Relaxed structures: Ca3PdAg2

One point defect at a time was put into Ca3PdAg2: Ca vacancy (14-fold site); Ag vacancy. The perfect cell has 24 atoms. Its lattice was held, and the atoms relaxed.

Ca3PdAg2 (P4/mmm), relaxed in BEEF-vdW (VASP):
{"group": "P4/mmm", "cell": {"a": 3.703, "c": 11.137}, "sites": [["Ag", "2h", 0.5, 0.5, 0.1716], ["Ca", "1a", 0, 0, 0], ["Ca", "2g", 0, 0, 0.3455], ["Pd", "1d", 0.5, 0.5, 0.5]]}

A neutral Ca vacancy (14-fold site) in Ca3PdAg2 (P4/mmm), 24-atom cell, relaxed in r2SCAN (our DFT code):
{"group": "I4mm", "cell": {"a": 7.259, "c": 21.684}, "sites": [["Ag", "8c", 0.2059, 0.2059, 0.4083], ["Ag", "8c", 0.2059, 0.2059, 0.0984], ["Ca", "2a", 0, 0, 0.2536], ["Ca", "2a", 0, 0, 0.5135], ["Ca", "2a", 0, 0, 0.6674], ["Ca", "2a", 0, 0, 0.8393], ["Ca", "2a", 0, 0, 0.9932], ["Ca", "4b", 0, 0.5, 0.0034], ["Ca", "4b", 0, 0.5, 0.1774], ["Ca", "4b", 0, 0.5, 0.3294], ["Pd", "8c", 0.2142, 0.2142, 0.7534]]}

A neutral Ca vacancy (14-fold site) in Ca3PdAg2 (P4/mmm), 24-atom cell, relaxed in PBEsol (our DFT code):
{"group": "I4mm", "cell": {"a": 7.173, "c": 21.454}, "sites": [["Ag", "8c", 0.2057, 0.2057, 0.408], ["Ag", "8c", 0.2058, 0.2058, 0.0988], ["Ca", "2a", 0, 0, 0.2534], ["Ca", "2a", 0, 0, 0.5133], ["Ca", "2a", 0, 0, 0.6662], ["Ca", "2a", 0, 0, 0.8405], ["Ca", "2a", 0, 0, 0.9935], ["Ca", "4b", 0, 0.5, 0.0034], ["Ca", "4b", 0, 0.5, 0.1775], ["Ca", "4b", 0, 0.5, 0.3293], ["Pd", "8c", 0.2127, 0.2127, 0.7534]]}

A neutral Ag vacancy in Ca3PdAg2 (P4/mmm), 24-atom cell, relaxed in r2SCAN (our DFT code):
{"group": "I4mm", "cell": {"a": 7.259, "c": 21.684}, "sites": [["Ag", "2a", 0, 0, 0.1635], ["Ag", "2a", 0, 0, 0.664], ["Ag", "2a", 0, 0, 0.8372], ["Ag", "4b", 0, 0.5, 0.1638], ["Ag", "4b", 0, 0.5, 0.3364], ["Ca", "8c", 0.2482, 0.2482, 0.4229], ["Ca", "8c", 0.2496, 0.2496, 0.7493], ["Ca", "8c", 0.2499, 0.2499, 0.0778], ["Pd", "2a", 0, 0, 0.5028], ["Pd", "2a", 0, 0, 0.9982], ["Pd", "4b", 0, 0.5, 0.4988]]}

A neutral Ag vacancy in Ca3PdAg2 (P4/mmm), 24-atom cell, relaxed in PBEsol (our DFT code):
{"group": "I4mm", "cell": {"a": 7.173, "c": 21.454}, "sites": [["Ag", "2a", 0, 0, 0.1634], ["Ag", "2a", 0, 0, 0.6638], ["Ag", "2a", 0, 0, 0.8373], ["Ag", "4b", 0, 0.5, 0.164], ["Ag", "4b", 0, 0.5, 0.3363], ["Ca", "8c", 0.248, 0.248, 0.4227], ["Ca", "8c", 0.2496, 0.2496, 0.7493], ["Ca", "8c", 0.2497, 0.2497, 0.0779], ["Pd", "2a", 0, 0, 0.5032], ["Pd", "2a", 0, 0, 0.9979], ["Pd", "4b", 0, 0.5, 0.4988]]}

A neutral Ag vacancy in Ca3PdAg2 (P4/mmm), 24-atom cell, relaxed in BEEF-vdW (VASP):
{"group": "I4mm", "cell": {"a": 7.405, "c": 22.273}, "sites": [["Ag", "2a", 0, 0, 0.1647], ["Ag", "2a", 0, 0, 0.6651], ["Ag", "2a", 0, 0, 0.836], ["Ag", "4b", 0, 0.5, 0.1642], ["Ag", "4b", 0, 0.5, 0.3357], ["Ca", "8c", 0.2484, 0.2484, 0.4231], ["Ca", "8c", 0.2499, 0.2499, 0.2495], ["Ca", "8c", 0.2499, 0.2499, 0.5773], ["Pd", "2a", 0, 0, 0.5013], ["Pd", "2a", 0, 0, 0.9984], ["Pd", "4b", 0, 0.5, 0.4993]]}
